Sc3Ag2 (P-3m1)

This crystal was modelled from Sc3Pt2 (P-3m1) by replacing Pt by Ag.

The geometry is from r2SCAN (our DFT code, 500 eV cutoff) under symmetry constraints. Values from PBEsol (our DFT code) follow a separate relaxation.

Computing times, on virtual CPUs of a shared AMD EPYC server
Method | k-points | One run
r2SCAN (our DFT code) | 10×10×7 | 42 s on 1 CPU
r2SCAN (VASP) | 10×10×7 | not given
PBEsol (our DFT code) | 10×10×7 | 27 s on 1 CPU
SCAN (VASP) | 10×10×7 | not given
mBEEF (VASP) | 10×10×7 | not given
HSE06 (our DFT code) | 8×8×6 | 44 s on 6 CPUs
One run is the wall time to compute the 5-atom cell from scratch, at fixed geometry with those k-points, plus any analysis of its bands, orbitals and charges, which differs between methods.

The plasma energy is the unscreened one, from the bands' slopes on the Fermi surface, which was sampled on a fine grid of its own, and not on the k-mesh. It is not the plasmon's energy, which is shifted by transitions between bands. Among metals that have been measured, Drude fits to optical data mostly come within 10% of such values for simple and noble metals. They are up to about 40% lower for transition metals and their compounds, and lower still for strongly correlated ones. The mean over directions is a root mean square. The product ρλ of resistivity and mean free path follows from the Fermi surface alone, which was sampled on a fine grid of its own, and not on the k-mesh. It assumes one mean free path λ for all electrons, and gives neither ρ nor λ by itself. The smaller it is, the less resistivity a thin film's or wire's surfaces add. As a guide to real films it is rough: among metals that have been measured, fits to resistivity against thickness match it for some, and are larger for most, at times tenfold. The mean over directions is a harmonic one.

Method | Formation energy (eV/atom) | Volume per atom (Å³) | Drude plasma energy (mean over directions), in eV | Resistivity times mean free path, ρλ (mean over directions), in 10⁻¹⁶ Ω m²
r2SCAN | −0.068 | 22.49 | 2.94 | 16.1
PBEsol | −0.073 | 21.87 | 2.93 | 14.6

It has no band gap in r2SCAN, and the states at the Fermi level are mainly Sc d. It has none in HSE06 either.

At 0 K, PBEsol finds an imaginary vibration in a supercell of 90 atoms, which may only come from too few k-points.

The crystal is trigonal (P-3m1). Its primitive cell in POSCAR format:
Sc3Ag2
1.0
4.7254 0 0
-2.3627 4.0923 0
0 0 5.8147
Sc Ag
3 2
Direct
0 0 0
0.3333 0.6667 0.3472
0.6667 0.3333 0.6528
0.3333 0.6667 0.8492
0.6667 0.3333 0.1508